Relaxed structures: PtNi3Si4

A uniaxial stress strained PtNi3Si4 along [0001]. Positive strain is tensile. Indices refer to the conventional cell of the ordered crystal (R3). On the cubic axes of the simpler crystal in which Ni and Pt aren't told apart, [0001] is of the type <111>. The atoms and the rest of the lattice relaxed, so that the only stress is the imposed one.

PtNi3Si4 (R3), relaxed in LDA (VASP):
{"group": "R3", "cell": {"a": 6.469, "c": 7.834}, "sites": [["Ni", "9b", 0.041, 0.7651, 0.1133], ["Pt", "3a", 0, 0, 0.6489], ["Si", "3a", 0, 0, 0.3272], ["Si", "9b", 0.0942, 0.4035, 0.5614]]}

PtNi3Si4 (R3), +0.8% uniaxial strain along [0001], relaxed in LDA (VASP):
{"group": "R3", "cell": {"a": 6.448, "c": 7.894}, "sites": [["Ni", "9b", 0.0405, 0.7674, 0.1131], ["Pt", "3a", 0, 0, 0.6489], ["Si", "3a", 0, 0, 0.329], ["Si", "9b", 0.095, 0.404, 0.561]]}

PtNi3Si4 (R3), +1.6% uniaxial strain along [0001], relaxed in LDA (VASP):
{"group": "R3", "cell": {"a": 6.427, "c": 7.956}, "sites": [["Ni", "9b", 0.1027, 0.7068, 0.5539], ["Pt", "3a", 0, 0, 0.351], ["Si", "3a", 0, 0, 0.6695], ["Si", "9b", 0.0245, 0.2621, 0.106]]}

PtNi3Si4 (R3), +2.4% uniaxial strain along [0001], relaxed in LDA (VASP):
{"group": "R3", "cell": {"a": 6.406, "c": 8.019}, "sites": [["Ni", "9b", 0.1042, 0.7064, 0.5542], ["Pt", "3a", 0, 0, 0.3507], ["Si", "3a", 0, 0, 0.6682], ["Si", "9b", 0.0246, 0.2618, 0.1062]]}

PtNi3Si4 (R3), +2.4% uniaxial strain along [0001], other dimensions held, relaxed in LDA (VASP):
{"group": "R3", "cell": {"a": 6.47, "c": 8.019}, "sites": [["Ni", "9b", 0.104, 0.7069, 0.554], ["Pt", "3a", 0, 0, 0.3508], ["Si", "3a", 0, 0, 0.6693], ["Si", "9b", 0.025, 0.2623, 0.106]]}
